Relaxed structures: LiPd

Biaxial strain was applied to LiPd in the (10-10) plane. Positive strain is tensile. The atoms and the rest of the lattice relaxed, so that the only stress is the imposed one.

LiPd (P-6m2), -1.5% biaxial strain in the (10-10) plane, relaxed in PBEsol (VASP):
{"group": "Amm2", "cell": {"a": 4.08, "b": 2.7, "c": 4.799}, "sites": [["Li", "2a", 0, 0, 0.0041], ["Pd", "2b", 0.5, 0, 0.3292]]}

LiPd (P-6m2), -1.5% biaxial strain in the (10-10) plane, relaxed in PBE (GPAW):
{"group": "Amm2", "cell": {"a": 4.118, "b": 2.756, "c": 4.901}, "sites": [["Li", "2a", 0, 0, 0.0042], ["Pd", "2b", 0.5, 0, 0.3291]]}

LiPd (P-6m2), +1.5% biaxial strain in the (10-10) plane, relaxed in PBEsol (VASP):
{"group": "Amm2", "cell": {"a": 4.205, "b": 2.783, "c": 4.701}, "sites": [["Li", "2a", 0, 0, 0.0048], ["Pd", "2b", 0.5, 0, 0.6618]]}

LiPd (P-6m2), +1.5% biaxial strain in the (10-10) plane, relaxed in PBE (GPAW):
{"group": "Amm2", "cell": {"a": 4.243, "b": 2.84, "c": 4.795}, "sites": [["Li", "2a", 0, 0, 0.0048], ["Pd", "2b", 0.5, 0, 0.6618]]}

LiPd (P-6m2), +3% biaxial strain in the (10-10) plane, relaxed in PBEsol (VASP) (doubtful):
{"group": "Amm2", "cell": {"a": 4.267, "b": 2.824, "c": 4.655}, "sites": [["Li", "2a", 0, 0, 0.9896], ["Pd", "2b", 0.5, 0, 0.3438]]}

LiPd (P-6m2), +3% biaxial strain in the (10-10) plane, relaxed in PBE (GPAW):
{"group": "Amm2", "cell": {"a": 4.306, "b": 2.882, "c": 4.746}, "sites": [["Li", "2a", 0, 0, 0.0105], ["Pd", "2b", 0.5, 0, 0.6562]]}

LiPd (P-6m2), +3% biaxial strain in the (10-10) plane, relaxed in r2SCAN (GPAW):
{"group": "Amm2", "cell": {"a": 4.258, "b": 2.863, "c": 4.71}, "sites": [["Li", "2a", 0, 0, 0.0106], ["Pd", "2b", 0.5, 0, 0.656]]}

LiPd (P-6m2), +3% biaxial strain in the (10-10) plane, other dimensions held, relaxed in PBEsol (VASP):
{"group": "Amm2", "cell": {"a": 4.267, "b": 2.824, "c": 4.748}, "sites": [["Li", "2a", 0, 0, 0.9943], ["Pd", "2b", 0.5, 0, 0.339]]}

LiPd (P-6m2), +3% biaxial strain in the (10-10) plane, other dimensions held, relaxed in PBE (GPAW):
{"group": "Amm2", "cell": {"a": 4.306, "b": 2.882, "c": 4.847}, "sites": [["Li", "2a", 0, 0, 0.0056], ["Pd", "2b", 0.5, 0, 0.6611]]}
